Relaxed structures: RuIr2NbO8

A uniaxial stress strained RuIr2NbO8 along [001]. Positive strain is tensile. Indices refer to the conventional cell of the ordered crystal (Cmm2). On the tetragonal axes of the simpler crystal in which Nb and Ru aren't told apart, [001] is of the type <001>. The atoms and the rest of the lattice relaxed, so that the only stress is the imposed one.

RuIr2NbO8 (Cmm2), spin-polarized, unstable to distortion according to a learned potential, relaxed in PBE:
{"group": "Cmm2", "cell": {"a": 6.505, "b": 6.626, "c": 6.226}, "sites": [["Ir", "2a", 0, 0, 0.4971], ["Ir", "2b", 0, 0.5, 0.2487], ["Nb", "2b", 0, 0.5, 0.7577], ["O", "4d", 0.1919, 0, 0.7496], ["O", "4d", 0.1948, 0, 0.2478], ["O", "4e", 0, 0.2985, 0.9922], ["O", "4e", 0, 0.3048, 0.5068], ["Ru", "2a", 0, 0, 0.0037]]}

RuIr2NbO8 (Cmm2), -1.6% uniaxial strain along [001], spin-polarized, relaxed in PBE:
{"group": "Cmm2", "cell": {"a": 6.543, "b": 6.67, "c": 6.127}, "sites": [["Ir", "2a", 0, 0, 0.4972], ["Ir", "2b", 0, 0.5, 0.2474], ["Nb", "2b", 0, 0.5, 0.7613], ["O", "4d", 0.1935, 0, 0.7498], ["O", "4d", 0.1968, 0, 0.2473], ["O", "4e", 0, 0.295, 0.9917], ["O", "4e", 0, 0.3041, 0.5065], ["Ru", "2a", 0, 0, 0.0036]]}

RuIr2NbO8 (Cmm2), -0.8% uniaxial strain along [001], spin-polarized, relaxed in PBE:
{"group": "Cmm2", "cell": {"a": 6.524, "b": 6.648, "c": 6.176}, "sites": [["Ir", "2a", 0, 0, 0.4971], ["Ir", "2b", 0, 0.5, 0.2481], ["Nb", "2b", 0, 0.5, 0.7594], ["O", "4d", 0.1927, 0, 0.7497], ["O", "4d", 0.1957, 0, 0.2475], ["O", "4e", 0, 0.2968, 0.9919], ["O", "4e", 0, 0.3044, 0.5067], ["Ru", "2a", 0, 0, 0.0036]]}

RuIr2NbO8 (Cmm2), +0.8% uniaxial strain along [001], spin-polarized, relaxed in PBE:
{"group": "Cmm2", "cell": {"a": 6.487, "b": 6.602, "c": 6.276}, "sites": [["Ir", "2a", 0, 0, 0.4971], ["Ir", "2b", 0, 0.5, 0.2492], ["Nb", "2b", 0, 0.5, 0.7559], ["O", "4d", 0.1912, 0, 0.7495], ["O", "4d", 0.1939, 0, 0.248], ["O", "4e", 0, 0.3003, 0.9927], ["O", "4e", 0, 0.3051, 0.5068], ["Ru", "2a", 0, 0, 0.0038]]}

RuIr2NbO8 (Cmm2), +1.6% uniaxial strain along [001], spin-polarized, relaxed in PBE:
{"group": "Cmm2", "cell": {"a": 6.469, "b": 6.578, "c": 6.326}, "sites": [["Ir", "2a", 0, 0, 0.4971], ["Ir", "2b", 0, 0.5, 0.2495], ["Nb", "2b", 0, 0.5, 0.7543], ["O", "4d", 0.1905, 0, 0.7494], ["O", "4d", 0.1932, 0, 0.2482], ["O", "4e", 0, 0.3021, 0.9932], ["O", "4e", 0, 0.3056, 0.5068], ["Ru", "2a", 0, 0, 0.0039]]}

RuIr2NbO8 (Cmm2), +1.6% uniaxial strain along [001], other dimensions held, spin-polarized, relaxed in PBE:
{"group": "Cmm2", "cell": {"a": 6.505, "b": 6.625, "c": 6.326}, "sites": [["Ir", "2a", 0, 0, 0.4972], ["Ir", "2b", 0, 0.5, 0.2496], ["Nb", "2b", 0, 0.5, 0.7537], ["O", "4d", 0.1908, 0, 0.7496], ["O", "4d", 0.1933, 0, 0.2482], ["O", "4e", 0, 0.3021, 0.9927], ["O", "4e", 0, 0.305, 0.5073], ["Ru", "2a", 0, 0, 0.0038]]}
